Relaxed structures: Cd2Hg5Te7

In Cd2Hg5Te7, one Hg atom in 10 (site 1 of 3) was replaced by Zn, In or Tl. All runs used one cell of 28 atoms, in which the atoms and the lattice relaxed.

Cd2Hg5Te7 (I-4m2), relaxed in HISS:
{"group": "I-4m2", "cell": {"a": 4.611, "c": 45.533}, "sites": [["Cd", "4e", 0, 0, 0.2859], ["Hg", "2a", 0, 0, 0], ["Hg", "4e", 0, 0, 0.1426], ["Hg", "4e", 0, 0, 0.4287], ["Te", "2d", 0, 0.5, 0.75], ["Te", "4f", 0, 0.5, 0.0357], ["Te", "4f", 0, 0.5, 0.1784], ["Te", "4f", 0, 0.5, 0.607]]}

Cd2Hg5Te7 (I-4m2), relaxed in HSE06:
{"group": "I-4m2", "cell": {"a": 4.643, "c": 45.805}, "sites": [["Cd", "4e", 0, 0, 0.2858], ["Hg", "2a", 0, 0, 0], ["Hg", "4e", 0, 0, 0.1428], ["Hg", "4e", 0, 0, 0.4286], ["Te", "2d", 0, 0.5, 0.75], ["Te", "4f", 0, 0.5, 0.0357], ["Te", "4f", 0, 0.5, 0.1786], ["Te", "4f", 0, 0.5, 0.6071]]}

Zn substituting for Hg (site 1 of 3) in Cd2Hg5Te7 (I-4m2), 1 in 10, relaxed in r2SCAN:
28
Lattice="-4.6263 4.6258 0 -4.6263 -4.6259 0 2.3132 2.3129 22.8189" pbc="T T T"
Hg 0 0 0.002
Te -4.629 -2.286 1.593
Te -4.624 2.286 1.593
Hg -2.313 -2.313 3.238
Hg -2.313 2.313 3.251
Te -6.946 0.004 4.898
Te -2.307 -0.004 4.898
Hg -4.626 0 6.534
Hg 0 0 6.557
Te -4.639 -2.308 8.205
Te -4.614 2.308 8.205
Cd -2.313 -2.313 9.817
Cd -2.313 2.313 9.869
Te -6.94 0.02 11.488
Te -2.313 -0.02 11.488
Cd -4.626 0 13.13
Cd 0 0 13.132
Te -4.512 2.313 14.773
Te -0.114 2.313 14.773
Hg -2.313 -2.313 16.294
Zn -2.313 2.313 16.29
Te -2.313 0.112 17.803
Te -2.313 4.514 17.803
Hg -4.626 0 19.458
Hg 0 0 19.456
Te -4.66 2.313 21.108
Te 0.034 2.312 21.108
Hg -2.313 2.313 22.698

Zn substituting for Hg (site 1 of 3) in Cd2Hg5Te7 (I-4m2), 1 in 10, relaxed in PBEsol:
28
Lattice="-4.5829 4.5826 0 -4.5828 -4.5825 0 2.2914 2.2913 22.5987" pbc="T T T"
Te -4.585 -2.273 1.579
Te -4.581 2.273 1.579
Hg -2.291 -2.291 3.211
Hg -2.291 2.291 3.221
Te -6.878 0.003 4.852
Te -2.287 -0.003 4.852
Hg -4.583 0 6.481
Hg 0 0 6.493
Te -4.595 -2.288 8.127
Te -4.571 2.288 8.127
Cd -2.291 -2.291 9.724
Cd -2.291 2.291 9.775
Te -6.875 0.02 11.375
Te -2.291 -0.019 11.375
Cd -4.583 0 13
Cd 0 0 13.001
Te -4.473 2.291 14.625
Te -0.11 2.291 14.625
Hg -2.291 -2.291 16.129
Zn -2.291 2.291 16.132
Te -2.292 0.106 17.633
Te -2.291 4.477 17.633
Hg -4.583 0 19.27
Hg 0 0 19.269
Te -4.608 2.292 20.906
Te 0.025 2.291 20.906
Hg -2.291 2.291 22.501
Hg -2.291 -2.291 22.582

Zn substituting for Hg (site 1 of 3) in Cd2Hg5Te7 (I-4m2), 1 in 10, relaxed in HISS:
28
Lattice="-4.5875 4.5858 0 -4.5875 -4.5858 0 2.2938 2.2929 22.731" pbc="T T T"
Te -4.589 -2.28 1.589
Te -4.586 2.28 1.589
Hg -2.294 -2.293 3.224
Hg -2.294 2.293 3.23
Te -6.884 0.002 4.866
Te -2.291 -0.002 4.866
Hg -4.588 0 6.5
Hg 0 0 6.507
Te -4.597 -2.291 8.146
Te -4.578 2.291 8.146
Cd -2.294 -2.293 9.768
Cd -2.294 2.293 9.807
Te -6.882 0.016 11.433
Te -2.294 -0.016 11.433
Cd -4.588 0 13.077
Cd 0 0 13.078
Te -4.487 2.293 14.724
Te -0.1 2.293 14.724
Hg -2.294 -2.293 16.242
Zn -2.294 2.293 16.246
Te -2.294 0.095 17.763
Te -2.294 4.491 17.763
Hg -4.588 0 19.402
Hg 0 0 19.401
Te -4.607 2.293 21.042
Te 0.02 2.293 21.042
Hg -2.294 2.293 22.649
Hg -2.294 -2.293 22.71

Zn substituting for Hg (site 1 of 3) in Cd2Hg5Te7 (I-4m2), 1 in 10, relaxed in HSE06:
28
Lattice="-4.6203 4.6172 0 -4.6204 -4.6173 0 2.3102 2.3087 22.8548" pbc="T T T"
Te -4.622 -2.294 1.599
Te -4.619 2.294 1.599
Hg -2.31 -2.309 3.243
Hg -2.31 2.309 3.25
Te -6.934 0.002 4.897
Te -2.307 -0.002 4.897
Hg -4.62 0 6.537
Hg 0 0 6.549
Te -4.629 -2.306 8.198
Te -4.611 2.306 8.198
Cd -2.31 -2.309 9.825
Cd -2.31 2.309 9.863
Te -6.931 0.016 11.496
Te -2.31 -0.016 11.496
Cd -4.62 0 13.146
Cd 0 0 13.147
Te -4.52 2.308 14.798
Te -0.101 2.309 14.798
Hg -2.31 -2.309 16.327
Zn -2.31 2.309 16.328
Te -2.31 0.097 17.854
Te -2.31 4.52 17.854
Hg -4.62 0 19.505
Hg 0 0 19.504
Te -4.641 2.309 21.154
Te 0.021 2.308 21.154
Hg -2.31 -2.309 22.838
Hg -2.31 2.309 22.768

In substituting for Hg (site 1 of 3) in Cd2Hg5Te7 (I-4m2), 1 in 10, relaxed in r2SCAN:
28
Lattice="-4.6539 4.6913 0 -4.6539 -4.6913 0 2.3269 2.3457 23.0049" pbc="T T T"
Hg -4.654 0 0.022
Hg 0 0 0.081
Te -4.655 -2.333 1.647
Te -4.653 2.333 1.647
Hg -2.327 -2.346 3.31
Hg -2.327 2.346 3.314
Te -6.984 0.001 4.93
Te -2.324 -0.001 4.93
Hg -4.654 0 6.565
Hg 0 0 6.575
Te -4.659 -2.344 8.217
Te -4.649 2.344 8.217
Cd -2.327 -2.346 9.819
Cd -2.327 2.346 9.839
Te -6.981 0.008 11.472
Te -2.327 -0.008 11.472
Cd -4.654 0 13.081
Cd 0 0 13.082
Te -4.661 2.345 14.733
Te 0.007 2.346 14.733
In -2.327 2.346 16.408
Hg -2.327 -2.346 16.482
Te -2.327 0.016 18.065
Te -2.327 4.676 18.065
Hg -4.654 0 19.8
Hg 0 0 19.799
Te -4.671 2.346 21.379
Te 0.017 2.345 21.379

In substituting for Hg (site 1 of 3) in Cd2Hg5Te7 (I-4m2), 1 in 10, relaxed in PBEsol:
28
Lattice="-4.6183 4.6341 0 -4.6184 -4.6341 0 2.3092 2.3171 22.7575" pbc="T T T"
Hg -4.618 0 0.025
Hg 0 0 0.064
Te -4.619 -2.308 1.636
Te -4.617 2.308 1.636
Hg -2.309 -2.317 3.269
Hg -2.309 2.317 3.273
Te -6.93 0.001 4.882
Te -2.307 -0.001 4.882
Hg -4.618 0 6.494
Hg 0 0 6.503
Te -4.621 -2.315 8.131
Te -4.616 2.315 8.131
Cd -2.309 -2.317 9.717
Cd -2.309 2.317 9.727
Te -6.928 0.004 11.346
Te -2.309 -0.004 11.346
Cd -4.618 0 12.935
Cd 0 0 12.936
Te -4.644 2.317 14.568
Te 0.026 2.317 14.568
In -2.309 2.317 16.229
Hg -2.309 -2.317 16.281
Te -2.309 -0.004 17.895
Te -2.309 4.638 17.895
Hg -4.618 0 19.578
Hg 0 0 19.577
Te -4.63 2.317 21.161
Te 0.011 2.317 21.161

In substituting for Hg (site 1 of 3) in Cd2Hg5Te7 (I-4m2), 1 in 10, relaxed in HSE06:
28
Lattice="-4.6693 4.6621 0 -4.6692 -4.662 0 2.3346 2.331 23.0426" pbc="T T T"
Hg -4.669 0 0.034
Hg 0 0 0.061
Te -4.67 -2.325 1.673
Te -4.669 2.325 1.673
Hg -2.335 -2.331 3.308
Hg -2.335 2.331 3.309
Te -7.005 0 4.943
Te -2.334 0 4.943
Hg -4.669 0 6.564
Hg 0 0 6.569
Te -4.672 -2.329 8.222
Te -4.667 2.33 8.222
Cd -2.335 -2.331 9.827
Cd -2.335 2.331 9.839
Te -7.004 0.006 11.493
Te -2.334 -0.005 11.493
Cd -4.669 0 13.098
Cd 0 0 13.099
Te -4.679 2.331 14.773
Te 0.009 2.331 14.773
In -2.335 2.331 16.428
Hg -2.335 -2.331 16.478
Te -2.335 0.014 18.109
Te -2.334 4.648 18.109
Hg -4.669 0 19.825
Hg 0 0 19.824
Te -4.678 2.331 21.43
Te 0.009 2.331 21.43

Tl substituting for Hg (site 1 of 3) in Cd2Hg5Te7 (I-4m2), 1 in 10, relaxed in r2SCAN:
28
Lattice="-4.6698 4.6812 0 -4.6699 -4.6814 0 2.335 2.3407 23.0776" pbc="T T T"
Hg 0 0 0.019
Hg -4.67 0 0.115
Te -4.667 -2.361 1.684
Te -4.672 2.361 1.684
Hg -2.335 -2.341 3.331
Hg -2.335 2.341 3.319
Te -6.999 -0.003 4.95
Te -2.341 0.003 4.95
Hg -4.67 0 6.59
Hg 0 0 6.569
Te -4.661 -2.345 8.218
Te -4.679 2.345 8.218
Cd -2.335 2.341 9.812
Cd -2.335 -2.341 9.853
Te -2.336 0.016 11.462
Te -2.334 4.665 11.462
Cd -4.67 0 13.081
Cd 0 0 13.08
Te -4.753 2.341 14.708
Te 0.084 2.34 14.708
Hg -2.335 -2.341 16.448
Tl -2.335 2.341 16.519
Te -2.334 -0.126 18.232
Te -2.335 4.807 18.232
Hg -4.67 0 19.883
Hg 0 0 19.886
Te -4.641 2.34 21.498
Te -0.029 2.341 21.498

Tl substituting for Hg (site 1 of 3) in Cd2Hg5Te7 (I-4m2), 1 in 10, relaxed in PBEsol:
28
Lattice="-4.6244 4.6353 0 -4.6244 -4.6353 0 2.3122 2.3176 22.8305" pbc="T T T"
Hg 0 0 0.041
Hg -4.624 0 0.084
Te -4.623 -2.327 1.664
Te -4.626 2.327 1.664
Hg -2.312 -2.318 3.292
Hg -2.312 2.318 3.285
Te -6.934 -0.002 4.898
Te -2.314 0.002 4.898
Hg -4.624 0 6.517
Hg 0 0 6.51
Te -4.616 -2.319 8.134
Te -4.633 2.319 8.134
Cd -2.312 2.318 9.713
Cd -2.312 -2.318 9.751
Te -2.312 0.015 11.343
Te -2.312 4.62 11.343
Cd -4.624 0 12.943
Cd 0 0 12.943
Te -4.71 2.318 14.554
Te 0.086 2.317 14.554
Hg -2.312 -2.318 16.287
Tl -2.312 2.318 16.322
Te -2.312 -0.108 18.031
Te -2.312 4.743 18.031
Hg -4.624 0 19.665
Hg 0 0 19.666
Te -4.608 2.317 21.264
Te -0.016 2.318 21.264

Tl substituting for Hg (site 1 of 3) in Cd2Hg5Te7 (I-4m2), 1 in 10, relaxed in HSE06:
28
Lattice="-4.665 4.667 0 -4.665 -4.667 0 2.3325 2.3335 23.1208" pbc="T T T"
Hg 0 0 0.035
Hg -4.665 0 0.097
Te -4.663 -2.347 1.692
Te -4.667 2.347 1.692
Hg -2.333 -2.334 3.33
Hg -2.333 2.334 3.322
Te -6.994 -0.003 4.954
Te -2.336 0.003 4.954
Hg -4.665 0 6.588
Hg 0 0 6.577
Te -4.653 -2.336 8.216
Te -4.677 2.336 8.216
Cd -2.333 2.334 9.817
Cd -2.333 -2.334 9.868
Te -2.333 0.022 11.477
Te -2.332 4.646 11.477
Cd -4.665 0 13.108
Cd 0 0 13.107
Te -4.79 2.334 14.742
Te 0.125 2.333 14.742
Hg -2.333 -2.334 16.546
Tl -2.333 2.334 16.492
Te -2.332 -0.093 18.284
Te -2.333 4.76 18.284
Hg -4.665 0 19.925
Hg 0 0 19.926
Te -4.645 2.333 21.551
Te -0.02 2.334 21.551
